Crystal record: Y2MgSnO6 (P4/mmm)

Y2MgSnO6 was derived from La2ZnSiO6 (P4/mmm; itself made from LaAlO3 by substitution) by replacing Si by Sn, then replacing Zn by Mg, then replacing La by Y.

VASP relaxed the cell in PBEsol, with PBE PAW potentials (O, Mg, Y_sv, Sn_d), a 520 eV cutoff, Gaussian smearing of 0.1 eV. A copy was also relaxed with the machine-learned potential MACE-MPA-0.

Computing times, on virtual CPUs of a shared server
Method | k-points | One run
PBEsol (VASP) | 8×8×4 | 3.5 min on 1 CPU
MACE-MPA-0 | n/a | under 1 s on 1 CPU
One run is the wall time to compute the 10-atom cell from scratch, at fixed geometry with those k-points, plus any analysis of its bands, orbitals and charges, which differs between methods.

A machine-learned potential finds that this structure, once disturbed, distorts and gains at least 340 meV per atom.

Property | Method and value
Band gap (eV) | PBEsol gives 2.30
Formation energy (eV/atom) | PBEsol gives −2.555, MACE-MPA-0 gives −2.581
Volume per atom (Å³) | PBEsol gives 12.04, MACE-MPA-0 gives 12.52

In PBEsol the gap is indirect; the valence edge is mainly O p; the conduction edge is mainly Y d.

At 0 K, MACE-MPA-0 finds it unstable, with imaginary vibration at the zone centre (down to 208i cm⁻¹).

{"space_group": "P4/mmm (No. 123)", "abc_angstrom": [3.894, 3.894, 7.94], "angles": [90, 90, 90], "sites": [["O", "2f", 0, 0.5, 0], ["O", "2g", 0, 0, 0.2537], ["O", "2e", 0, 0.5, 0.5], ["Sn", "1a", 0, 0, 0], ["Mg", "1b", 0, 0, 0.5], ["Y", "2h", 0.5, 0.5, 0.2921]]}

Y has 8 O at 2.55 to 2.77 Å; Mg has 6 O at 1.95 to 1.96 Å; Sn has 6 O at 1.95 to 2.01 Å.